Relaxed structures: Li2CaThTe4

In Li2CaThTe4, every Ca atom was replaced by Mg, Zn or Cd. Each began in the structure of Li2CaThTe4, and the atoms and the lattice relaxed within its symmetry.

Li2CaThTe4 (P2/m), relaxed in r2SCAN+SOC (our DFT code):
{"group": "P2/m", "cell": {"a": 7.51, "b": 4.486, "c": 7.675, "beta": 109.25}, "sites": [["Ca", "1e", 0.5, 0.5, 0], ["Li", "1a", 0, 0, 0], ["Li", "1f", 0, 0.5, 0.5], ["Te", "2m", 0.2444, 0, 0.7453], ["Te", "2n", 0.2413, 0.5, 0.2528], ["Th", "1g", 0.5, 0, 0.5]]}

Li2CaThTe4 (P2/m), relaxed in HSE06 (our DFT code):
{"group": "P2/m", "cell": {"a": 7.463, "b": 4.466, "c": 7.642, "beta": 109.21}, "sites": [["Ca", "1e", 0.5, 0.5, 0], ["Li", "1a", 0, 0, 0], ["Li", "1f", 0, 0.5, 0.5], ["Te", "2m", 0.2423, 0, 0.7442], ["Te", "2n", 0.2399, 0.5, 0.2533], ["Th", "1g", 0.5, 0, 0.5]]}

Li2CaThTe4 (P2/m), relaxed in CAM-B3LYP (our DFT code):
{"group": "P2/m", "cell": {"a": 7.546, "b": 4.512, "c": 7.704, "beta": 108.68}, "sites": [["Ca", "1e", 0.5, 0.5, 0], ["Li", "1a", 0, 0, 0], ["Li", "1f", 0, 0.5, 0.5], ["Te", "2m", 0.2471, 0, 0.7475], ["Te", "2n", 0.244, 0.5, 0.2563], ["Th", "1g", 0.5, 0, 0.5]]}

Li2MgThTe4 (P2/m), relaxed in PBEsol (our DFT code):
{"group": "P2/m", "cell": {"a": 7.332, "b": 4.336, "c": 7.341, "beta": 109.44}, "sites": [["Li", "1a", 0, 0, 0], ["Li", "1e", 0.5, 0.5, 0], ["Mg", "1f", 0, 0.5, 0.5], ["Te", "2m", 0.2359, 0, 0.7482], ["Te", "2n", 0.2416, 0.5, 0.2353], ["Th", "1g", 0.5, 0, 0.5]]}

Li2MgThTe4 (P2/m), relaxed in HSE06 (our DFT code):
{"group": "P2/m", "cell": {"a": 7.407, "b": 4.369, "c": 7.433, "beta": 109.1}, "sites": [["Li", "1a", 0, 0, 0], ["Li", "1e", 0.5, 0.5, 0], ["Mg", "1f", 0, 0.5, 0.5], ["Te", "2m", 0.2339, 0, 0.7441], ["Te", "2n", 0.244, 0.5, 0.2383], ["Th", "1g", 0.5, 0, 0.5]]}

Li2MgThTe4 (P2/m), relaxed in CAM-B3LYP (our DFT code):
{"group": "P2/m", "cell": {"a": 7.484, "b": 4.407, "c": 7.505, "beta": 108.51}, "sites": [["Li", "1a", 0, 0, 0], ["Li", "1e", 0.5, 0.5, 0], ["Mg", "1f", 0, 0.5, 0.5], ["Te", "2m", 0.2294, 0, 0.7381], ["Te", "2n", 0.2495, 0.5, 0.2406], ["Th", "1g", 0.5, 0, 0.5]]}

Li2ZnThTe4 (P2/m), unstable to distortion according to a learned potential, relaxed in PBEsol (our DFT code):
{"group": "P2/m", "cell": {"a": 7.325, "b": 4.232, "c": 7.384, "beta": 109.81}, "sites": [["Li", "1a", 0, 0, 0], ["Li", "1f", 0, 0.5, 0.5], ["Te", "2m", 0.2697, 0, 0.7828], ["Te", "2n", 0.2244, 0.5, 0.2473], ["Th", "1g", 0.5, 0, 0.5], ["Zn", "1e", 0.5, 0.5, 0]]}

Li2ZnThTe4 (P2/m), unstable to distortion according to a learned potential, relaxed in r2SCAN+SOC (our DFT code):
{"group": "P2/m", "cell": {"a": 7.508, "b": 4.284, "c": 7.52, "beta": 109.78}, "sites": [["Li", "1a", 0, 0, 0], ["Li", "1f", 0, 0.5, 0.5], ["Te", "2m", 0.2752, 0, 0.7829], ["Te", "2n", 0.2262, 0.5, 0.2531], ["Th", "1g", 0.5, 0, 0.5], ["Zn", "1e", 0.5, 0.5, 0]]}

Li2ZnThTe4 (P2/m), unstable to distortion according to a learned potential, relaxed in SCAN+rVV10 (VASP):
{"group": "P2/m", "cell": {"a": 7.442, "b": 4.259, "c": 7.468, "beta": 109.83}, "sites": [["Li", "1a", 0, 0, 0], ["Li", "1f", 0, 0.5, 0.5], ["Te", "2m", 0.274, 0, 0.7837], ["Te", "2n", 0.2243, 0.5, 0.2516], ["Th", "1g", 0.5, 0, 0.5], ["Zn", "1e", 0.5, 0.5, 0]]}

Li2ZnThTe4 (P2/m), unstable to distortion according to a learned potential, relaxed in HSE06 (our DFT code):
{"group": "P2/m", "cell": {"a": 7.455, "b": 4.275, "c": 7.473, "beta": 109.71}, "sites": [["Li", "1a", 0, 0, 0], ["Li", "1f", 0, 0.5, 0.5], ["Te", "2m", 0.2732, 0, 0.7825], ["Te", "2n", 0.2258, 0.5, 0.2527], ["Th", "1g", 0.5, 0, 0.5], ["Zn", "1e", 0.5, 0.5, 0]]}

Li2ZnThTe4 (P2/m), unstable to distortion according to a learned potential, relaxed in CAM-B3LYP (our DFT code):
{"group": "P2/m", "cell": {"a": 7.587, "b": 4.292, "c": 7.614, "beta": 109.81}, "sites": [["Li", "1a", 0, 0, 0], ["Li", "1f", 0, 0.5, 0.5], ["Te", "2m", 0.2819, 0, 0.7849], ["Te", "2n", 0.2233, 0.5, 0.262], ["Th", "1g", 0.5, 0, 0.5], ["Zn", "1e", 0.5, 0.5, 0]]}

Li2CdThTe4 (P2/m), relaxed in r2SCAN (our DFT code):
{"group": "P2/m", "cell": {"a": 7.526, "b": 4.407, "c": 7.536, "beta": 109.78}, "sites": [["Cd", "1f", 0, 0.5, 0.5], ["Li", "1a", 0, 0, 0], ["Li", "1e", 0.5, 0.5, 0], ["Te", "2m", 0.2348, 0, 0.7418], ["Te", "2n", 0.2541, 0.5, 0.2323], ["Th", "1g", 0.5, 0, 0.5]]}

Li2CdThTe4 (P2/m), relaxed in PBEsol (our DFT code):
{"group": "P2/m", "cell": {"a": 7.382, "b": 4.345, "c": 7.389, "beta": 110.11}, "sites": [["Cd", "1f", 0, 0.5, 0.5], ["Li", "1a", 0, 0, 0], ["Li", "1e", 0.5, 0.5, 0], ["Te", "2m", 0.2356, 0, 0.7469], ["Te", "2n", 0.2502, 0.5, 0.228], ["Th", "1g", 0.5, 0, 0.5]]}

Li2CdThTe4 (P2/m), relaxed in HSE06 (our DFT code):
{"group": "P2/m", "cell": {"a": 7.49, "b": 4.386, "c": 7.491, "beta": 109.76}, "sites": [["Cd", "1f", 0, 0.5, 0.5], ["Li", "1a", 0, 0, 0], ["Li", "1e", 0.5, 0.5, 0], ["Te", "2m", 0.2348, 0, 0.7429], ["Te", "2n", 0.2544, 0.5, 0.2308], ["Th", "1g", 0.5, 0, 0.5]]}

Li2CdThTe4 (P2/m), relaxed in CAM-B3LYP (our DFT code):
{"group": "P2/m", "cell": {"a": 7.58, "b": 4.416, "c": 7.604, "beta": 109.39}, "sites": [["Cd", "1e", 0.5, 0.5, 0], ["Li", "1a", 0, 0, 0], ["Li", "1f", 0, 0.5, 0.5], ["Te", "2m", 0.2653, 0, 0.7701], ["Te", "2n", 0.2313, 0.5, 0.2616], ["Th", "1g", 0.5, 0, 0.5]]}
